Relaxed structures: SiC2N4

In SiC2N4, one Si atom in 8 was replaced by Ga, In or Sb. All runs used one cell of 56 atoms, in which the atoms and the lattice relaxed.

Ga substituting for Si in SiC2N4 (Pn-3m), 1 in 8, spin-polarized, relaxed in r2SCAN (our DFT code):
{"group": "I-43m", "cell": {"a": 13.376}, "sites": [["C", "8c", 0.1313, 0.1313, 0.1313], ["C", "24g", 0.1218, 0.1218, 0.6285], ["Ga", "2a", 0, 0, 0], ["N", "8c", 0.08, 0.08, 0.08], ["N", "8c", 0.1839, 0.1839, 0.1839], ["N", "24g", 0.0719, 0.4275, 0.4275], ["N", "24g", 0.171, 0.171, 0.6849], ["Si", "6b", 0, 0, 0.5], ["Si", "8c", 0.2446, 0.2446, 0.7554]]}

Ga substituting for Si in SiC2N4 (Pn-3m), 1 in 8, spin-polarized, relaxed in PBEsol (our DFT code):
{"group": "I-43m", "cell": {"a": 13.427}, "sites": [["C", "8c", 0.131, 0.131, 0.131], ["C", "24g", 0.1219, 0.1219, 0.6284], ["Ga", "2a", 0, 0, 0], ["N", "8c", 0.0796, 0.0796, 0.0796], ["N", "8c", 0.1836, 0.1836, 0.1836], ["N", "24g", 0.0719, 0.4276, 0.4276], ["N", "24g", 0.1714, 0.1714, 0.6847], ["Si", "6b", 0, 0, 0.5], ["Si", "8c", 0.245, 0.245, 0.755]]}

Ga substituting for Si in SiC2N4 (Pn-3m), 1 in 8, spin-polarized, relaxed in LDA (CP2K):
{"group": "I-43m", "cell": {"a": 13.361}, "sites": [["C", "8c", 0.1312, 0.1312, 0.1312], ["C", "24g", 0.1218, 0.1218, 0.6286], ["Ga", "2a", 0, 0, 0], ["N", "8c", 0.0797, 0.0797, 0.0797], ["N", "8c", 0.184, 0.184, 0.184], ["N", "24g", 0.0715, 0.4276, 0.4276], ["N", "24g", 0.1711, 0.1711, 0.6856], ["Si", "6b", 0, 0, 0.5], ["Si", "8c", 0.2448, 0.2448, 0.7552]]}
